Computed properties of Al2PN (P-4m2)

Al2PN was modelled from GaAs (F-43m) by replacing As by P, then replacing P by N, then replacing 50% of the N by P in an ordered pattern, then replacing Ga by Al.

VASP relaxed the cell in PBE, with PBE PAW potentials (N, Al, P), a 520 eV cutoff, Gaussian smearing of 0.1 eV. A copy was also relaxed with the machine-learned potential MACE-MPA-0 and LAK (VASP).

Computing times, on virtual CPUs of a shared server
Method | k-points | One run
PBE (VASP) | 10×10×7 | 25 s on 1 CPU
LAK (VASP) | 10×10×7 | 2.2 min on 1 CPU
HSEsol (VASP) | 6×6×4 | 2.4 min on 4 CPUs
MACE-MPA-0 | n/a | under 1 s on 1 CPU
One run is the wall time to compute the 4-atom cell from scratch, at fixed geometry with those k-points, plus any analysis of its bands, orbitals and charges, which differs between methods.

The density of states is a broadened average over interpolated bands, and can be 20% or more from the value at the Fermi level itself. The formation energy's elemental references include orthorhombic P.

Property | PBE | MACE-MPA-0 | LAK
Formation energy (eV/atom) | −0.730 | −0.840 | −0.847
Volume per atom (Å³) | 15.05 | 14.76 | 14.96
Bulk modulus (GPa) | 118 | 127 | n/a
Density of states at E_F (states/eV per atom) | 0.09 | n/a | n/a
Shear modulus (GPa) | 63 | 53 | n/a
Highest phonon at Γ (cm⁻¹) | 509 | 532 | n/a

It has no band gap in PBE, and the states at the Fermi level are mainly P p. Local-orbital PBE in the program CP2K has no result, as it failed a test of convergence.

At 0 K, PBE finds no imaginary vibration at the zone centre.

data_Al2PN
_symmetry_space_group_name_H-M 'P-4m2'
_symmetry_Int_Tables_number 115
_cell_length_a 3.5
_cell_length_b 3.5
_cell_length_c 4.914
_cell_angle_alpha 90
_cell_angle_beta 90
_cell_angle_gamma 90
loop_
_atom_site_label
_atom_site_fract_x
_atom_site_fract_y
_atom_site_fract_z
Al1 0 0.5 0.1961
P1 0.5 0.5 0.5
N1 0 0 0